Relaxed structures: Pt3ZnO6

In Pt3ZnO6, every Zn atom was replaced by Cd or Hg. Each began in the structure of Pt3ZnO6, and the atoms and the lattice relaxed within its symmetry.

Pt3ZnO6 (Cmmm), relaxed in rSCAN (VASP):
{"group": "Cmmm", "cell": {"a": 7.117, "b": 9.948, "c": 3.179}, "sites": [["O", "4j", 0, 0.3512, 0.5], ["O", "8p", 0.2112, 0.1276, 0], ["Pt", "2a", 0, 0, 0], ["Pt", "4f", 0.25, 0.25, 0.5], ["Zn", "2b", 0, 0.5, 0]]}

Pt3CdO6 (Cmmm), relaxed in rSCAN (VASP):
{"group": "Cmmm", "cell": {"a": 7.234, "b": 10.21, "c": 3.193}, "sites": [["Cd", "2b", 0, 0.5, 0], ["O", "4j", 0, 0.3376, 0.5], ["O", "8p", 0.206, 0.1294, 0], ["Pt", "2a", 0, 0, 0], ["Pt", "4f", 0.25, 0.25, 0.5]]}

Pt3HgO6 (Cmmm), relaxed in rSCAN (VASP):
{"group": "Cmmm", "cell": {"a": 7.295, "b": 10.37, "c": 3.171}, "sites": [["Hg", "2b", 0, 0.5, 0], ["O", "4j", 0, 0.3307, 0.5], ["O", "8p", 0.2023, 0.1305, 0], ["Pt", "2a", 0, 0, 0], ["Pt", "4f", 0.25, 0.25, 0.5]]}

Pt3CdO6 (Cmmm), held on the lattice of Pt3ZnO6, relaxed in r2SCAN (VASP):
{"group": "Cmmm", "cell": {"a": 7.125, "b": 9.96, "c": 3.183}, "sites": [["Cd", "2b", 0, 0.5, 0], ["O", "4j", 0, 0.3387, 0.5], ["O", "8p", 0.2086, 0.129, 0], ["Pt", "2a", 0, 0, 0], ["Pt", "4f", 0.25, 0.25, 0.5]]}

Pt3CdO6 (Cmmm), held on the lattice of Pt3ZnO6, relaxed in rSCAN (VASP):
{"group": "Cmmm", "cell": {"a": 7.116, "b": 9.948, "c": 3.179}, "sites": [["Cd", "2b", 0, 0.5, 0], ["O", "4j", 0, 0.3386, 0.5], ["O", "8p", 0.2085, 0.129, 0], ["Pt", "2a", 0, 0, 0], ["Pt", "4f", 0.25, 0.25, 0.5]]}
